Relaxed structures: MgTe

One point defect at a time was put into MgTe: Mg vacancy; Te vacancy; H interstitial. The perfect cell has 32 atoms. Its lattice was held, and the atoms relaxed.

A neutral Mg vacancy in MgTe (F-43m), 32-atom cell, spin-polarized, relaxed in PBE (VASP):
{"group": "I-43m", "cell": {"a": 13.016}, "sites": [["Mg", "6b", 0, 0, 0.5], ["Mg", "24g", 0.0017, 0.2468, 0.7532], ["Te", "8c", 0.1178, 0.1178, 0.8822], ["Te", "24g", 0.1254, 0.3743, 0.6257]]}

A neutral Te vacancy in MgTe (F-43m), 32-atom cell, relaxed in PBE (VASP):
{"group": "I-43m", "cell": {"a": 13.016}, "sites": [["Mg", "8c", 0.1087, 0.1087, 0.1087], ["Mg", "24g", 0.1255, 0.373, 0.373], ["Te", "6b", 0, 0, 0.5], ["Te", "24g", 0.0011, 0.245, 0.245]]}

A neutral H interstitial in MgTe (F-43m), 32-atom cell, relaxed in PBE (VASP):
{"group": "R3m", "cell": {"a": 18.407, "c": 11.272}, "sites": [["H", "3a", 0, 0, 0.4672], ["Mg", "3a", 0, 0, 0.7582], ["Mg", "9b", 0.0095, 0.5047, 0.7584], ["Mg", "9b", 0.0623, 0.1246, 0.4317], ["Mg", "9b", 0.1699, 0.0849, 0.0785], ["Mg", "18c", 0.0845, 0.4125, 0.412], ["Te", "3a", 0, 0, 0.0088], ["Te", "9b", 0.016, 0.508, 0.0066], ["Te", "9b", 0.0832, 0.1664, 0.6732], ["Te", "9b", 0.181, 0.0905, 0.3261], ["Te", "18c", 0.083, 0.4153, 0.6617]]}
